Relaxed structures: Si5C3Ge2

In Si5C3Ge2, one Si atom in 15 (site 2 of 5) was replaced by Al or Ga. All runs used one cell of 30 atoms, in which the atoms and the lattice relaxed.

Si5C3Ge2 (Cm), relaxed in PBEsol (VASP):
{"group": "Cm", "cell": {"a": 5.665, "b": 3.269, "c": 14.818, "beta": 97.19}, "sites": [["C", "2a", 0.1938, 0, 0.5833], ["C", "2a", 0.3054, 0.5, 0.4151], ["C", "2a", 0.4997, 0.5, 0.0006], ["Ge", "2a", 0.0948, 0.5, 0.7834], ["Ge", "2a", 0.401, 0, 0.199], ["Si", "2a", 0.0394, 0.5, 0.6208], ["Si", "2a", 0.1512, 0, 0.4534], ["Si", "2a", 0.263, 0.5, 0.2865], ["Si", "2a", 0.3449, 0, 0.0368], ["Si", "2a", 0.4568, 0.5, 0.8711]]}

Al substituting for Si (site 2 of 5) in Si5C3Ge2 (Cm), 1 in 15, relaxed in PBEsol (VASP):
30
Lattice="0.0005 5.6992 0.0015 4.9359 -2.8492 0.0015 -1.6523 -0.9539 -14.7145" pbc="T T T"
Si 1.639 -0.95 -12.833
Si -0.003 1.898 -12.834
Si 3.287 1.895 -12.832
Ge 3.286 -1.902 -11.565
Ge 1.641 0.948 -11.528
Ge -0.003 3.796 -11.528
Al 3.288 -1.901 -9.091
Si 1.642 0.948 -9.076
Si -0.003 3.798 -9.076
C 0.081 -0.051 -8.564
C 3.287 0.096 -8.562
C 1.558 2.799 -8.562
Si 0.013 -0.011 -6.683
Si 3.287 0.017 -6.682
Si 1.626 2.838 -6.681
C 1.651 -0.957 -6.089
C -0.013 1.892 -6.088
C 3.288 1.908 -6.088
Si 1.653 -0.958 -4.21
Si -0.014 1.892 -4.209
Si 3.287 1.911 -4.208
Ge 3.287 -1.902 -2.926
Ge 1.642 0.948 -2.95
Ge -0.003 3.798 -2.95
Si 1.646 0.95 -0.561
Si 0 3.8 -0.561
Si 3.291 -1.899 -0.549
C 0.001 -0.005 -0.028
C 3.287 0.004 -0.026
C 1.648 2.851 -0.027

Ga substituting for Si (site 2 of 5) in Si5C3Ge2 (Cm), 1 in 15, relaxed in PBEsol (VASP):
30
Lattice="0.0002 5.7083 0.0012 4.9437 -2.8539 0.0012 -1.6531 -0.9544 -14.6891" pbc="T T T"
Si 1.644 -0.951 -12.804
Si -0.003 1.901 -12.805
Si 3.294 1.899 -12.803
Ge 3.292 -1.905 -11.546
Ge 1.645 0.951 -11.513
Ge -0.002 3.803 -11.513
Ga 3.294 -1.904 -9.098
Si 1.646 0.95 -9.071
Si -0.002 3.804 -9.071
C 0.092 -0.056 -8.55
C 3.293 0.108 -8.548
C 1.551 2.798 -8.548
Si 0.013 -0.01 -6.671
Si 3.293 0.016 -6.67
Si 1.63 2.844 -6.67
C 1.654 -0.958 -6.08
C -0.012 1.896 -6.08
C 3.293 1.912 -6.079
Si 1.656 -0.96 -4.199
Si -0.013 1.895 -4.199
Si 3.293 1.914 -4.198
Ge 3.293 -1.904 -2.92
Ge 1.645 0.95 -2.945
Ge -0.003 3.804 -2.945
Si 1.648 0.951 -0.556
Si 0 3.806 -0.556
Si 3.296 -1.902 -0.543
C 3.292 0.004 -0.022
C 1.65 2.855 -0.023
C 0.002 5.703 -0.022
